Crystal record: Ti2NbMoC3 (Cm)

Ti2NbMoC3 was built from Ti2Nb2C3 (C2/m) by making a 1 + 1 superlattice of Nb and Ta (100) planes (on the ordered crystal's own axes), then replacing Ta by Mo.

Structure relaxed by PBEsol in the program VASP. Relaxed separately: the machine-learned potential PET-OMat-S.

Computing times, on virtual CPUs of a shared Intel Xeon server
Method | k-points | One run
PBEsol (VASP) | 11×11×7 | not given
TM (VASP) | 11×11×7 | not given
r2SCAN (Quantum ESPRESSO) | 11×11×7 | 7.1 min on 16 CPUs
RPA@r2SCAN (VASP) | n/a | not given
PET-OMat-S | n/a | under 1 s on 1 CPU
PBEsol+DMFT (w2dynamics) | 12×12×6 | not given
One run is the wall time to compute the 7-atom cell from scratch, at fixed geometry with those k-points, plus any analysis of its bands, orbitals and charges, which differs between methods. The RPA's time for a cell covers about twenty starts of its program, on the primitive cell and several k-meshes, which count as one run. DMFT's k-points and times are for primitive cells, which can have fewer atoms, and one run covers its bands and all the iterations of its loop.

The formation energy's elemental references include diamond-cubic C. The density of states is a broadened average over interpolated bands, and can be 20% or more from the value at the Fermi level itself.

The crystal is monoclinic (Cm). Its primitive cell in extended XYZ format, in Å:
7
Lattice="-3.0613 0 0 1.5306 0.8619 -4.9375 0 -5.2961 0.0462" pbc="T T T"
C -1.531 -4.41 -4.877
C -1.531 -0.878 -2.473
C 0 -3.565 -2.45
Ti -1.531 -4.459 -1.211
Ti 0 0.036 -3.695
Mo -1.531 -2.735 -3.594
Nb 0 -1.724 -1.267

Property | PBEsol | PET-OMat-S
Formation energy (eV/atom) | −0.711 | −0.653
Volume per atom (Å³) | 11.42 | 11.78
Bulk modulus (GPa) | n/a | 221
Density of states at E_F (states/eV per atom) | 0.41 | n/a

It has no band gap in PBEsol, and the states at the Fermi level are mainly Mo d, Ti d and Nb d. Dynamical mean-field theory (PBEsol+DMFT in w2dynamics; U = 3.2 eV and J = 0.53 eV on Mo d; U = 3 eV and J = 0.48 eV on Nb d; U = 3.7 eV and J = 0.57 eV on Ti d) describes the paramagnet at 600 K. Such results depend on U and J. The paramagnet is a Fermi liquid. It has a mass enhancement of 1.1 and no large unscreened d moment.

At 0 K, PET-OMat-S finds no imaginary vibration in a supercell of 56 atoms. The RPA's numerical error is about 5 meV per atom in a crystal with a clear gap and 15 in one without, or at times three times that, so it doesn't resolve smaller differences. In RPA@r2SCAN (VASP), at the PBEsol geometry and so with some strain energy, this crystal's formation energy from the elements is −0.670 eV/atom.